Relaxed structures: CaTlTeI

Sheets with different numbers of (0001) layers were taken from layered CaTlTeI, stacked as in the bulk. Indices refer to the conventional cell of the ordered crystal (R3m). Each sheet stands free in vacuum, and its atoms and in-plane lattice relaxed.

CaTlTeI (R3m), relaxed in LDA (Quantum ESPRESSO):
{"group": "R3m", "cell": {"a": 4.404, "c": 24.492}, "sites": [["Ca", "3a", 0, 0, 0.1898], ["I", "3a", 0, 0, 0.7814], ["Te", "3a", 0, 0, 0.5922], ["Tl", "3a", 0, 0, 0.0039]]}

CaTlTeI (R3m), relaxed in SCAN+rVV10 (VASP):
{"group": "R3m", "cell": {"a": 4.524, "c": 25.376}, "sites": [["Ca", "3a", 0, 0, 0.8095], ["I", "3a", 0, 0, 0.2166], ["Te", "3a", 0, 0, 0.4082], ["Tl", "3a", 0, 0, 0.9983]]}

A sheet of CaTlTeI (R3m), 1 layer, relaxed in r2SCAN+rVV10 (our DFT code):
4
Lattice="4.4759 0 0 -2.2379 3.8762 0 0 0 18.6251" pbc="T T F"
Tl 0 0 6.571
Te 0 2.584 8.448
Ca 2.238 1.292 10.293
I 0 0 12.058

A sheet of CaTlTeI (R3m), 1 layer, relaxed in rVV10 (our DFT code):
4
Lattice="4.5195 0 0 -2.2598 3.914 0 0 0 18.6251" pbc="T T F"
Tl 0 0 6.534
Te 0 2.609 8.454
Ca 2.26 1.305 10.305
I 0 0 12.078

A sheet of CaTlTeI (R3m), 1 layer, relaxed in LDA (Quantum ESPRESSO):
4
Lattice="4.3604 0 0 -2.1802 3.7762 0 0 0 18.6251" pbc="T T F"
Tl 0 0 6.621
Te 0 2.517 8.459
Ca 2.18 1.259 10.274
I 0 0 12.016

A sheet of CaTlTeI (R3m), 1 layer, relaxed in SCAN+rVV10 (VASP):
4
Lattice="4.4873 0 0 -2.2437 3.8862 0 0 0 18.6251" pbc="T T F"
Tl 0 0 6.581
Te 0 2.591 8.442
Ca 2.244 1.295 10.288
I 0 0 12.06

A sheet of CaTlTeI (R3m), 2 layers, relaxed in r2SCAN+rVV10 (our DFT code):
8
Lattice="4.4865 0 0 -2.2432 3.8854 0 0 0 27.0641" pbc="T T F"
Tl 0 0 6.487
Te 0 2.59 8.359
Ca 2.243 1.295 10.197
I 0 0 11.955
Tl 2.243 1.295 15.118
Te 0 0 16.98
Ca 0 2.59 18.821
I 2.243 1.295 20.58

A sheet of CaTlTeI (R3m), 2 layers, relaxed in rVV10 (our DFT code):
8
Lattice="4.5328 0 0 -2.2664 3.9255 0 0 0 27.0641" pbc="T T F"
Tl 0 0 6.469
Te 0 2.617 8.384
Ca 2.266 1.309 10.224
I 0 0 11.991
Tl 2.266 1.309 15.066
Te 0 0 16.969
Ca 0 2.617 18.814
I 2.266 1.309 20.58

A sheet of CaTlTeI (R3m), 2 layers, relaxed in LDA (Quantum ESPRESSO):
8
Lattice="4.3761 0 0 -2.1881 3.7898 0 0 0 27.0641" pbc="T T F"
Tl 0 0 6.683
Te 0 2.527 8.514
Ca 2.188 1.263 10.32
I 0 0 12.061
Tl 2.188 1.263 15.021
Te 0 0 16.848
Ca 0 2.527 18.658
I 2.188 1.263 20.392

A sheet of CaTlTeI (R3m), 2 layers, relaxed in SCAN+rVV10 (VASP):
8
Lattice="4.4891 0 0 -2.2445 3.8876 0 0 0 27.0641" pbc="T T F"
Tl 0 0 6.41
Te 0 2.592 8.279
Ca 2.245 1.296 10.14
I 0 0 11.908
Tl 2.245 1.296 15.181
Te 0 0 17.035
Ca 0 2.592 18.89
I 2.245 1.296 20.653

A sheet of CaTlTeI (R3m), 3 layers, relaxed in r2SCAN+rVV10 (our DFT code):
12
Lattice="4.4924 0 0 -2.2462 3.8905 0 0 0 35.5031" pbc="T T F"
Tl 0 0 6.43
Te 0 2.594 8.317
Ca 2.246 1.297 10.131
I 0 0 11.911
Tl 2.246 1.297 15.027
Te 0 0 16.908
Ca 0 2.594 18.718
I 2.246 1.297 20.497
Tl 0 2.594 23.605
Te 2.246 1.297 25.472
Ca 0 0 27.303
I 0 2.594 29.06

A sheet of CaTlTeI (R3m), 3 layers, relaxed in rVV10 (our DFT code):
12
Lattice="4.5392 0 0 -2.2696 3.9311 0 0 0 35.5031" pbc="T T F"
Tl 0 0 6.423
Te 0 2.621 8.367
Ca 2.27 1.31 10.17
I 0 0 11.974
Tl 2.27 1.31 14.987
Te 0 0 16.921
Ca 0 2.621 18.718
I 2.27 1.31 20.521
Tl 0 2.621 23.532
Te 2.27 1.31 25.444
Ca 0 0 27.277
I 0 2.621 29.041

A sheet of CaTlTeI (R3m), 3 layers, relaxed in LDA (SIESTA):
12
Lattice="4.4059 0 0 -2.203 3.8156 0 0 0 35.5031" pbc="T T F"
Tl 0 0 6.753
Te 0 2.544 8.64
Ca 2.203 1.272 10.414
I 0 0 12.181
Tl 2.203 1.272 15.051
Te 0 0 16.929
Ca 0 2.544 18.701
I 2.203 1.272 20.468
Tl 0 2.544 23.335
Te 2.203 1.272 25.195
Ca 0 0 26.988
I 0 2.544 28.723
